Crystal record: MgYSn2 (P4/mmm)

The starting structure is a calculated one from the Alexandria database (agm001214964).

We optimised the atoms and lattice with plane-wave r2SCAN in our DFT code, keeping the symmetry. For comparison we relaxed it with the hybrid HSE06 (our DFT code).

Computing times, on virtual CPUs of a shared AMD EPYC server
Method | k-points | One run
r2SCAN (our DFT code) | 8×8×9 | 37 s on 1 CPU
r2SCAN (VASP) | 8×8×9 | not given
r2SCAN+SOC (our DFT code) | 8×8×9 | 64 s on 1 CPU
r2SCAN-L (VASP) | 8×8×9 | not given
HSE06 (our DFT code) | 7×7×7 | 29 s on 4 CPUs
HSEsol (our DFT code) | 7×7×7 | 40 s on 2 CPUs
One run is the wall time to compute the 4-atom cell from scratch, at fixed geometry with those k-points, plus any analysis of its bands, orbitals and charges, which differs between methods.

The plasma energy is the unscreened one, from the bands' slopes on the Fermi surface, which was sampled on a fine grid of its own, and not on the k-mesh. It is not the plasmon's energy, which is shifted by transitions between bands. Among metals that have been measured, Drude fits to optical data mostly come within 10% of such values for simple and noble metals. They are up to about 40% lower for transition metals and their compounds, and lower still for strongly correlated ones. The mean over directions is a root mean square. The product ρλ of resistivity and mean free path follows from the Fermi surface alone, which was sampled on a fine grid of its own, and not on the k-mesh. It assumes one mean free path λ for all electrons, and gives neither ρ nor λ by itself. The smaller it is, the less resistivity a thin film's or wire's surfaces add. As a guide to real films it is rough: among metals that have been measured, fits to resistivity against thickness match it for some, and are larger for most, at times tenfold. The mean over directions is a harmonic one. HSE06 tends to make a metal's bands too wide and its moments too large, so a GGA is often nearer to measurement.

Tetragonal, P4/mmm (No. 123), with a = 4.754 Å, c = 4.363 Å
Mg 1c (1/2, 1/2, 0)
Y 1a (0, 0, 0)
Sn 2e (0, 1/2, 1/2)

At 0 K, PBEsol in our DFT code finds no imaginary vibration in a supercell of 108 atoms.

Formation energy (eV/atom): r2SCAN gives −0.518, HSE06 gives −0.525
Volume per atom (Å³): r2SCAN gives 24.66, HSE06 gives 24.56
Drude plasma energy (mean over directions), in eV: r2SCAN gives 6.62
Resistivity times mean free path, ρλ (mean over directions), in 10⁻¹⁶ Ω m²: r2SCAN gives 11.2

It has no band gap in r2SCAN, and the states at the Fermi level are mainly Sn p and Y d. It has none in HSE06 or HSEsol either.